Relaxed structures: TaWN2

Films of TaWN2 with (010) faces were cut to different thicknesses. Each has the bulk's composition, and bare surfaces. Indices refer to the conventional cell of the ordered crystal (Pmc21). On the hexagonal axes of the simpler crystal in which Ta and W aren't told apart, (010) is of the type {11-20}. The in-plane lattice was held at the bulk's, and all atoms relaxed.

The (010) surface of TaWN2 (Pmc21), 5.8 Å film, relaxed in PBE (VASP):
8
Lattice="5.051 0 0 0 2.8938 0 0 0 17.366" pbc="T T F"
Ta 0.109 1.447 6.617
N 1.621 0 6.659
N 4.16 0 7.91
W 2.529 1.447 7.927
W 0.003 1.447 9.439
N 1.634 0 9.456
N 4.146 0 10.707
Ta 2.634 1.447 10.749

The (010) surface of TaWN2 (Pmc21), 11.7 Å film, relaxed in PBE (VASP):
16
Lattice="5.051 0 0 0 2.8938 0 0 0 23.1933" pbc="T T F"
Ta 0.104 1.447 6.608
N 1.626 0 6.661
W 2.535 1.447 7.916
N 4.181 0 7.952
N 1.67 0 9.415
W 5.043 1.447 9.406
Ta 2.522 1.447 10.838
N 4.207 0 10.87
N 1.681 0 12.323
Ta 5.048 1.447 12.355
N 4.195 0 13.779
W 2.517 1.447 13.788
N 1.655 0 15.241
W 0.01 1.447 15.277
N 4.151 0 16.532
Ta 2.63 1.447 16.585

The (010) surface of TaWN2 (Pmc21), 17.5 Å film, relaxed in PBE (VASP):
24
Lattice="5.051 0 0 0 2.8938 0 0 0 29.0205" pbc="T T F"
Ta 0.104 1.447 6.606
N 1.625 0 6.659
N 4.176 0 7.946
W 2.534 1.447 7.916
N 1.671 0 9.417
W 5.045 1.447 9.394
Ta 2.526 1.447 10.842
N 4.212 0 10.864
N 1.679 0 12.317
Ta 0.004 1.447 12.352
N 4.202 0 13.803
W 2.526 1.447 13.791
N 1.676 0 15.218
W 0.001 1.447 15.229
N 4.205 0 16.704
Ta 2.53 1.447 16.669
N 1.687 0 18.156
Ta 0.001 1.447 18.179
N 4.197 0 19.603
W 2.52 1.447 19.627
N 1.65 0 21.075
W 0.008 1.447 21.105
N 4.151 0 22.361
Ta 2.629 1.447 22.415
